Relaxed structures: Pd2In3

Films of Pd2In3 with (10-10) faces were cut to different thicknesses. Each has the bulk's composition, and bare surfaces. The in-plane lattice was held at the bulk's, and all atoms relaxed.

The (10-10) surface of Pd2In3 (P-3m1), 4.0 Å film, relaxed in PBE (Quantum ESPRESSO):
5
Lattice="4.6143 0 0 0 5.6334 0 0 0 15.6614" pbc="T T F"
In 0 2.027 6.369
Pd 0 4.728 6.74
In 2.307 0 7.831
Pd 0 0.905 8.921
In 0 3.606 9.292

The (10-10) surface of Pd2In3 (P-3m1), 8.0 Å film, relaxed in PBE (Quantum ESPRESSO):
10
Lattice="4.6143 0 0 0 5.6334 0 0 0 19.6534" pbc="T T F"
In 0 2.044 6.489
Pd 0 4.771 6.678
In 2.307 5.565 7.72
Pd 0 0.835 9.176
In 0 3.654 9.267
In 2.307 1.979 10.386
Pd 2.307 4.798 10.477
In 0 0.068 11.934
Pd 2.307 0.862 12.975
In 2.307 3.589 13.164

The (10-10) surface of Pd2In3 (P-3m1), 12.0 Å film, relaxed in PBE (Quantum ESPRESSO):
15
Lattice="4.6143 0 0 0 5.6334 0 0 0 23.6455" pbc="T T F"
In 0 2.038 6.391
Pd 0 4.794 6.65
In 2.307 5.619 7.696
Pd 0 0.833 9.181
In 0 3.629 9.176
In 2.307 1.996 10.454
Pd 2.307 4.796 10.489
In 0 0 11.823
Pd 2.307 0.837 13.156
In 2.307 3.637 13.192
In 0 2.004 14.47
Pd 0 4.801 14.464
In 2.307 0.015 15.949
Pd 0 0.839 16.995
In 0 3.595 17.254
